Trigonal Zr5C4O from first principles

The starting structure is a calculated one, made by putting other elements into a structure from the Materials Project or the Crystallography Open Database and relaxing it with the learned potential PET-OMat.

Our DFT code relaxed the cell in r2SCAN, with our DFT code's soft PAW datasets, plane waves to 500 eV, Gaussian smearing of 0.1 eV. A copy was also relaxed with PBEsol (our DFT code) and the machine-learned potential SevenNet-l3i5.

Computing times, on virtual CPUs of a shared AMD EPYC server
Method | k-points | One run
r2SCAN (our DFT code) | 10×10×10 | 85 s on 1 CPU
PBEsol (our DFT code) | 10×10×10 | 50 s on 1 CPU
OFR2 (VASP) | 10×10×10 | not given
r2SCAN+D3(BJ)-ATM (our DFT code) | 10×10×10 | 44 s on 1 CPU
HSE06 (our DFT code) | 10×10×10 | 37 s on 16 CPUs
HSE12s (our DFT code) | 10×10×10 | 43 s on 16 CPUs
SevenNet-l3i5 | n/a | under 1 s on 1 CPU
One run is the wall time to compute the 10-atom cell from scratch, at fixed geometry with those k-points, plus any analysis of its bands, orbitals and charges, which differs between methods.

The formation energy's elemental references include diamond-cubic C. The density of states is a broadened average over interpolated bands, and can be 20% or more from the value at the Fermi level itself.

{"space_group": "R-3m (No. 166, hexagonal axes)", "abc_angstrom": [3.326, 3.326, 40.541], "angles": [90, 90, 120], "sites": [["C", "6c", 0, 0, 0.1021], ["C", "6c", 0, 0, 0.2996], ["O", "3b", 0, 0, 0.5], ["Zr", "3a", 0, 0, 0], ["Zr", "6c", 0, 0, 0.2023], ["Zr", "6c", 0, 0, 0.3993]]}

Property | Method and value
Formation energy (eV/atom) | r2SCAN gives −1.443, PBEsol gives −1.320, SevenNet-l3i5 gives −1.238
Volume per atom (Å³) | r2SCAN gives 12.94, PBEsol gives 12.61, SevenNet-l3i5 gives 13.13
Bulk modulus (GPa) | r2SCAN gives 218, PBEsol gives 225, SevenNet-l3i5 gives 216
Density of states at E_F (states/eV per atom) | r2SCAN gives 0.29, PBEsol gives 0.30
Shear modulus (GPa) | r2SCAN gives 153, PBEsol gives 154, SevenNet-l3i5 gives 102
Debye temperature from elasticity (K) | r2SCAN gives 672, PBEsol gives 671, SevenNet-l3i5 gives 554

It has no band gap in r2SCAN, and the states at the Fermi level are mainly Zr d and C p. It has none in HSE06 or HSE12s either.

At 0 K, PBEsol finds no imaginary vibration at the zone centre.